Mo2ZnC (R3m)

Mo2ZnC was modelled from Mo2GaC (R3m) by replacing Ga by Zn.

We optimised the atoms and lattice with plane-wave r2SCAN in VASP, keeping the symmetry. We then ran RPA@r2SCAN (VASP) on the result. For comparison we relaxed it with the machine-learned potential PET-OMAD-S and GAM (VASP).

Computing times, on virtual CPUs of a shared Intel Xeon server
Method | k-points | One run
r2SCAN (VASP) | 15×15×15 | 4.4 min on 6 CPUs
GAM (VASP) | 15×15×15 | 2.9 min on 1 CPU
RPA@r2SCAN (VASP) | n/a | 51 min on 16 CPUs
PET-OMAD-S | n/a | under 1 s on 1 CPU
One run is the wall time to compute the 4-atom cell from scratch, at fixed geometry with those k-points, plus any analysis of its bands, orbitals and charges, which differs between methods. The RPA's time for a cell covers about twenty starts of its program, on the primitive cell and several k-meshes, which count as one run.

The formation energy's elemental references include diamond-cubic C. The RPA's numerical error is about 5 meV per atom in a crystal with a clear gap and 15 in one without, or at times three times that, so it doesn't resolve smaller differences. The Fermi velocity is from interpolated bands, which at times puts it 10 to 20% too low. GAM is a nonseparable gradient functional of the Minnesota family, made for molecules, including those with transition metals. The density of states is a broadened average over interpolated bands, and can be 20% or more from the value at the Fermi level itself.

The crystal is trigonal (R3m). Its primitive cell in extended XYZ format, in Å:
4
Lattice="3.0011 0 0 -1.5005 -2.599 0 0 1.7327 -6.7402" pbc="T T T"
C 1.501 0.866 -5.526
Zn 0 -1.733 -2.158
Mo 1.501 -0.866 -6.725
Mo 0 0 -4.335

Property | r2SCAN | RPA@r2SCAN | PET-OMAD-S | GAM
Formation energy (eV/atom) | −0.050 | −0.039 | −0.058 | 0.181
Volume per atom (Å³) | 13.14 | n/a | 12.94 | 13.13
Bulk modulus (GPa) | n/a | n/a | 172 | n/a
Density of states at E_F (states/eV per atom) | 0.56 | n/a | n/a | 0.60
Mean Fermi velocity (10⁵ m/s) | 4.1 | n/a | n/a | 3.8

It has no band gap in r2SCAN, and the states at the Fermi level are mainly Mo d.

At 0 K, PET-OMAD-S finds no imaginary vibration in a supercell of 16 atoms.